Hf4Ru5Ga (P4/mmm)

Hf4Ru5Ga was derived from Hf4Ru5Zn (P4/mmm) by replacing Zn by Ga.

Structure relaxed by r2SCAN in a DFT program. Relaxed separately: PBEsol and the machine-learned potential MACE-MPA-0.

Computing times, on virtual CPUs of a shared AMD EPYC server
Method | k-points | One run
r2SCAN | 10×10×2 | 76 s on 1 CPU
PBEsol | 10×10×2 | 52 s on 1 CPU
r2SCAN+SOC | 10×10×2 | 1.8 min on 2 CPUs
MACE-MPA-0 | n/a | under 1 s on 1 CPU
One run is the wall time to compute the 10-atom cell from scratch, at fixed geometry with those k-points, plus any analysis of its bands, orbitals and charges, which differs between methods.

The density of states is a broadened average over interpolated bands, and can be 20% or more from the value at the Fermi level itself.

data_Hf4Ru5Ga
_symmetry_space_group_name_H-M 'P4/mmm'
_symmetry_Int_Tables_number 123
_cell_length_a 3.208
_cell_length_b 3.208
_cell_length_c 15.749
_cell_angle_alpha 90
_cell_angle_beta 90
_cell_angle_gamma 90
loop_
_atom_site_label
_atom_site_fract_x
_atom_site_fract_y
_atom_site_fract_z
Ga1 0 0 0.5
Ru1 0.5 0.5 0
Ru2 0.5 0.5 0.2045
Ru3 0.5 0.5 0.4091
Hf1 0 0 0.1037
Hf2 0 0 0.3111

At 0 K, PBEsol finds no imaginary vibration at the zone centre.

Property | Method and value
Formation energy (eV/atom) | r2SCAN gives −0.791, PBEsol gives −0.700, MACE-MPA-0 gives −0.738
Volume per atom (Å³) | r2SCAN gives 16.20, PBEsol gives 15.92, MACE-MPA-0 gives 16.38
Bulk modulus (GPa) | r2SCAN gives 212, PBEsol gives 214, MACE-MPA-0 gives 201
Density of states at E_F (states/eV per atom) | r2SCAN gives 0.20, PBEsol gives 0.23
Shear modulus (GPa) | r2SCAN gives 106, PBEsol gives 104, MACE-MPA-0 gives 99
Debye temperature from elasticity (K) | r2SCAN gives 372, PBEsol gives 367, MACE-MPA-0 gives 359
Highest phonon at Γ (cm⁻¹) | PBEsol gives 235, MACE-MPA-0 gives 218

It has no band gap in r2SCAN, and the states at the Fermi level are mainly Ru d and Hf d.